Relaxed structures: CdZnSi2As4

In CdZnSi2As4, one Zn atom in 8 was replaced by Au or Hg. All runs used one cell of 64 atoms, in which the atoms and the lattice relaxed.

CdZnSi2As4 (I-4), relaxed in PBEsol:
{"group": "I-4", "cell": {"a": 5.725, "c": 10.96}, "sites": [["As", "8g", 0.2258, 0.2391, 0.63], ["Cd", "2a", 0, 0, 0], ["Si", "2b", 0, 0, 0.5], ["Si", "2d", 0, 0.5, 0.75], ["Zn", "2c", 0, 0.5, 0.25]]}

CdZnSi2As4 (I-4), relaxed in r2SCAN+D3(BJ):
{"group": "I-4", "cell": {"a": 5.723, "c": 10.908}, "sites": [["As", "8g", 0.2235, 0.2389, 0.6301], ["Cd", "2a", 0, 0, 0], ["Si", "2b", 0, 0, 0.5], ["Si", "2d", 0, 0.5, 0.75], ["Zn", "2c", 0, 0.5, 0.25]]}

CdZnSi2As4 (I-4), relaxed in r2SCAN0:
{"group": "I-4", "cell": {"a": 5.736, "c": 10.908}, "sites": [["As", "8g", 0.2216, 0.2398, 0.6297], ["Cd", "2a", 0, 0, 0], ["Si", "2b", 0, 0, 0.5], ["Si", "2d", 0, 0.5, 0.75], ["Zn", "2c", 0, 0.5, 0.25]]}

Au substituting for Zn in CdZnSi2As4 (I-4), 1 in 8, spin-polarized, relaxed in r2SCAN:
{"group": "I-4", "cell": {"a": 11.551, "c": 21.833}, "sites": [["As", "8g", 0.1106, 0.1309, 0.1892], ["As", "8g", 0.1113, 0.1307, 0.6906], ["As", "8g", 0.1113, 0.6304, 0.19], ["As", "8g", 0.1123, 0.6303, 0.6899], ["As", "8g", 0.1178, 0.864, 0.5607], ["As", "8g", 0.119, 0.3607, 0.5603], ["As", "8g", 0.1201, 0.3623, 0.0595], ["As", "8g", 0.1241, 0.8578, 0.0593], ["Au", "2a", 0, 0, 0], ["Cd", "8g", 0.0007, 0.7497, 0.3743], ["Cd", "8g", 0.0009, 0.7509, 0.8755], ["Si", "2c", 0, 0.5, 0.25], ["Si", "2d", 0, 0.5, 0.75], ["Si", "4e", 0, 0, 0.2493], ["Si", "8g", 0.0001, 0.7504, 0.6254], ["Si", "8g", 0.0007, 0.7492, 0.124], ["Si", "8g", 0.2466, 0.2468, 0.4999], ["Zn", "2b", 0, 0, 0.5], ["Zn", "4f", 0, 0.5, 0.5004], ["Zn", "8g", 0.2492, 0.2498, 0.2499]]}

Au substituting for Zn in CdZnSi2As4 (I-4), 1 in 8, spin-polarized, relaxed in PBEsol:
{"group": "I-4", "cell": {"a": 11.492, "c": 21.822}, "sites": [["As", "8g", 0.1119, 0.1309, 0.1893], ["As", "8g", 0.1127, 0.6304, 0.19], ["As", "8g", 0.1127, 0.1308, 0.6906], ["As", "8g", 0.1134, 0.6305, 0.6899], ["As", "8g", 0.118, 0.8656, 0.5608], ["As", "8g", 0.1192, 0.3621, 0.5603], ["As", "8g", 0.12, 0.3634, 0.0595], ["As", "8g", 0.1242, 0.8598, 0.0594], ["Au", "2a", 0, 0, 0], ["Cd", "8g", 0.0009, 0.7495, 0.3743], ["Cd", "8g", 0.001, 0.7506, 0.8752], ["Si", "2c", 0, 0.5, 0.25], ["Si", "2d", 0, 0.5, 0.75], ["Si", "4e", 0, 0, 0.2495], ["Si", "8g", 0.0001, 0.7505, 0.6253], ["Si", "8g", 0.0009, 0.7495, 0.1239], ["Si", "8g", 0.2468, 0.2469, 0.4997], ["Zn", "2b", 0, 0, 0.5], ["Zn", "4f", 0, 0.5, 0.5005], ["Zn", "8g", 0.2491, 0.2498, 0.2499]]}

Au substituting for Zn in CdZnSi2As4 (I-4), 1 in 8, spin-polarized, relaxed in r2SCAN+D3(BJ):
{"group": "I-4", "cell": {"a": 11.492, "c": 21.707}, "sites": [["As", "8g", 0.1108, 0.131, 0.1892], ["As", "8g", 0.1115, 0.1308, 0.6907], ["As", "8g", 0.1115, 0.6305, 0.19], ["As", "8g", 0.1125, 0.6304, 0.6899], ["As", "8g", 0.1177, 0.8643, 0.5607], ["As", "8g", 0.1189, 0.3609, 0.5603], ["As", "8g", 0.12, 0.3625, 0.0595], ["As", "8g", 0.1243, 0.8578, 0.0593], ["Au", "2a", 0, 0, 0], ["Cd", "8g", 0.0008, 0.7497, 0.3743], ["Cd", "8g", 0.0009, 0.7509, 0.8755], ["Si", "2c", 0, 0.5, 0.25], ["Si", "2d", 0, 0.5, 0.75], ["Si", "4e", 0, 0, 0.2493], ["Si", "8g", 0.0001, 0.7504, 0.6254], ["Si", "8g", 0.0007, 0.7492, 0.1239], ["Si", "8g", 0.2464, 0.2467, 0.4999], ["Zn", "2b", 0, 0, 0.5], ["Zn", "4f", 0, 0.5, 0.5005], ["Zn", "8g", 0.2492, 0.2497, 0.2499]]}

Au substituting for Zn in CdZnSi2As4 (I-4), 1 in 8, spin-polarized, relaxed in r2SCAN0:
{"group": "I-4", "cell": {"a": 11.515, "c": 21.706}, "sites": [["As", "8g", 0.1098, 0.1305, 0.189], ["As", "8g", 0.1103, 0.1302, 0.6905], ["As", "8g", 0.1103, 0.6305, 0.1898], ["As", "8g", 0.1116, 0.63, 0.6898], ["As", "8g", 0.1184, 0.863, 0.5608], ["As", "8g", 0.1192, 0.3599, 0.5606], ["As", "8g", 0.1205, 0.3617, 0.0598], ["As", "8g", 0.1242, 0.857, 0.0588], ["Au", "2a", 0, 0, 0], ["Cd", "8g", 0.0004, 0.7498, 0.3742], ["Cd", "8g", 0.0005, 0.7511, 0.8756], ["Si", "2c", 0, 0.5, 0.25], ["Si", "2d", 0, 0.5, 0.75], ["Si", "4e", 0, 0, 0.2493], ["Si", "8g", 0.0003, 0.7504, 0.6254], ["Si", "8g", 0.0005, 0.7494, 0.1238], ["Si", "8g", 0.2464, 0.2467, 0.5003], ["Zn", "2b", 0, 0, 0.5], ["Zn", "4f", 0, 0.5, 0.5005], ["Zn", "8g", 0.2494, 0.2498, 0.2498]]}

Au substituting for Zn in CdZnSi2As4 (I-4), 1 in 8, spin-polarized, relaxed in HSE06:
{"group": "I-4", "cell": {"a": 11.58, "c": 21.84}, "sites": [["As", "8g", 0.1099, 0.1304, 0.189], ["As", "8g", 0.1104, 0.1301, 0.6904], ["As", "8g", 0.1104, 0.6303, 0.1898], ["As", "8g", 0.1116, 0.6298, 0.6897], ["As", "8g", 0.1185, 0.863, 0.5608], ["As", "8g", 0.1194, 0.3599, 0.5606], ["As", "8g", 0.1206, 0.3617, 0.0598], ["As", "8g", 0.1241, 0.8574, 0.0589], ["Au", "2a", 0, 0, 0], ["Cd", "8g", 0.0005, 0.7498, 0.3742], ["Cd", "8g", 0.0007, 0.7511, 0.8756], ["Si", "2c", 0, 0.5, 0.25], ["Si", "2d", 0, 0.5, 0.75], ["Si", "4e", 0, 0, 0.2493], ["Si", "8g", 0.0002, 0.7504, 0.6254], ["Si", "8g", 0.0006, 0.7494, 0.1238], ["Si", "8g", 0.2466, 0.2469, 0.5002], ["Zn", "2b", 0, 0, 0.5], ["Zn", "4f", 0, 0.5, 0.5004], ["Zn", "8g", 0.2493, 0.2498, 0.2498]]}

Hg substituting for Zn in CdZnSi2As4 (I-4), 1 in 8, relaxed in r2SCAN:
{"group": "I-4", "cell": {"a": 11.545, "c": 21.946}, "sites": [["As", "8g", 0.1107, 0.6309, 0.6903], ["As", "8g", 0.1107, 0.131, 0.1899], ["As", "8g", 0.1118, 0.629, 0.1902], ["As", "8g", 0.1118, 0.1304, 0.6903], ["As", "8g", 0.1178, 0.8635, 0.5603], ["As", "8g", 0.119, 0.3607, 0.5599], ["As", "8g", 0.1195, 0.3613, 0.0595], ["As", "8g", 0.1278, 0.8553, 0.0638], ["Cd", "8g", 0.0008, 0.7498, 0.3751], ["Cd", "8g", 0.0024, 0.7476, 0.8737], ["Hg", "2a", 0, 0, 0], ["Si", "2c", 0, 0.5, 0.25], ["Si", "2d", 0, 0.5, 0.75], ["Si", "4e", 0, 0, 0.2499], ["Si", "8g", 0.0002, 0.2494, 0.6252], ["Si", "8g", 0.0006, 0.748, 0.1255], ["Si", "8g", 0.2473, 0.2476, 0.4996], ["Zn", "2b", 0, 0, 0.5], ["Zn", "4f", 0, 0.5, 0.5001], ["Zn", "8g", 0.2495, 0.25, 0.2502]]}

Hg substituting for Zn in CdZnSi2As4 (I-4), 1 in 8, relaxed in PBEsol:
{"group": "I-4", "cell": {"a": 11.485, "c": 21.936}, "sites": [["As", "8g", 0.1119, 0.631, 0.6904], ["As", "8g", 0.112, 0.1311, 0.19], ["As", "8g", 0.1131, 0.629, 0.1902], ["As", "8g", 0.1132, 0.1304, 0.6903], ["As", "8g", 0.1179, 0.8648, 0.5603], ["As", "8g", 0.119, 0.3621, 0.5599], ["As", "8g", 0.1194, 0.3624, 0.0595], ["As", "8g", 0.1279, 0.8571, 0.0639], ["Cd", "8g", 0.0008, 0.7497, 0.3752], ["Cd", "8g", 0.0026, 0.7473, 0.8735], ["Hg", "2a", 0, 0, 0], ["Si", "2c", 0, 0.5, 0.25], ["Si", "2d", 0, 0.5, 0.75], ["Si", "4e", 0, 0, 0.25], ["Si", "8g", 0.0002, 0.2494, 0.6252], ["Si", "8g", 0.0005, 0.7481, 0.1255], ["Si", "8g", 0.2474, 0.2477, 0.4996], ["Zn", "2b", 0, 0, 0.5], ["Zn", "4f", 0, 0.5, 0.5001], ["Zn", "8g", 0.2495, 0.2501, 0.2502]]}

Hg substituting for Zn in CdZnSi2As4 (I-4), 1 in 8, relaxed in r2SCAN+D3(BJ):
{"group": "I-4", "cell": {"a": 11.485, "c": 21.824}, "sites": [["As", "8g", 0.1108, 0.631, 0.6904], ["As", "8g", 0.1109, 0.1311, 0.19], ["As", "8g", 0.112, 0.629, 0.1902], ["As", "8g", 0.112, 0.1305, 0.6904], ["As", "8g", 0.1177, 0.8637, 0.5603], ["As", "8g", 0.1189, 0.3609, 0.5598], ["As", "8g", 0.1194, 0.3614, 0.0594], ["As", "8g", 0.1278, 0.8555, 0.0638], ["Cd", "8g", 0.0008, 0.7498, 0.3752], ["Cd", "8g", 0.0026, 0.7476, 0.8736], ["Hg", "2a", 0, 0, 0], ["Si", "2c", 0, 0.5, 0.25], ["Si", "2d", 0, 0.5, 0.75], ["Si", "4e", 0, 0, 0.2499], ["Si", "8g", 0.0002, 0.2494, 0.6252], ["Si", "8g", 0.0005, 0.748, 0.1255], ["Si", "8g", 0.2472, 0.2475, 0.4996], ["Zn", "2b", 0, 0, 0.5], ["Zn", "4f", 0, 0.5, 0.5001], ["Zn", "8g", 0.2495, 0.25, 0.2502]]}

Hg substituting for Zn in CdZnSi2As4 (I-4), 1 in 8, relaxed in r2SCAN0:
{"group": "I-4", "cell": {"a": 11.506, "c": 21.825}, "sites": [["As", "8g", 0.1099, 0.6305, 0.6901], ["As", "8g", 0.11, 0.1306, 0.1897], ["As", "8g", 0.1109, 0.6288, 0.19], ["As", "8g", 0.111, 0.1301, 0.6901], ["As", "8g", 0.1183, 0.8625, 0.5604], ["As", "8g", 0.1194, 0.3601, 0.5601], ["As", "8g", 0.1198, 0.3605, 0.0597], ["As", "8g", 0.1272, 0.8552, 0.0636], ["Cd", "8g", 0.0006, 0.7499, 0.3751], ["Cd", "8g", 0.002, 0.7479, 0.8738], ["Hg", "2a", 0, 0, 0], ["Si", "2c", 0, 0.5, 0.25], ["Si", "2d", 0, 0.5, 0.75], ["Si", "4e", 0, 0, 0.2499], ["Si", "8g", 0.0002, 0.2495, 0.6252], ["Si", "8g", 0.0004, 0.7482, 0.1255], ["Si", "8g", 0.2476, 0.2479, 0.4997], ["Zn", "2b", 0, 0, 0.5], ["Zn", "4f", 0, 0.5, 0.5001], ["Zn", "8g", 0.2496, 0.25, 0.2502]]}

Hg substituting for Zn in CdZnSi2As4 (I-4), 1 in 8, relaxed in HSE06:
{"group": "I-4", "cell": {"a": 11.572, "c": 21.958}, "sites": [["As", "8g", 0.1099, 0.6304, 0.6901], ["As", "8g", 0.1101, 0.1305, 0.1897], ["As", "8g", 0.1109, 0.6287, 0.19], ["As", "8g", 0.111, 0.1299, 0.6901], ["As", "8g", 0.1185, 0.8625, 0.5605], ["As", "8g", 0.1196, 0.3601, 0.5601], ["As", "8g", 0.12, 0.3605, 0.0598], ["As", "8g", 0.1272, 0.8554, 0.0636], ["Cd", "8g", 0.0006, 0.7498, 0.3751], ["Cd", "8g", 0.0021, 0.7478, 0.8737], ["Hg", "2a", 0, 0, 0], ["Si", "2c", 0, 0.5, 0.25], ["Si", "2d", 0, 0.5, 0.75], ["Si", "4e", 0, 0, 0.2499], ["Si", "8g", 0.0002, 0.2495, 0.6252], ["Si", "8g", 0.0004, 0.7483, 0.1255], ["Si", "8g", 0.2477, 0.2479, 0.4997], ["Zn", "2b", 0, 0, 0.5], ["Zn", "4f", 0, 0.5, 0.5001], ["Zn", "8g", 0.2496, 0.2501, 0.2502]]}
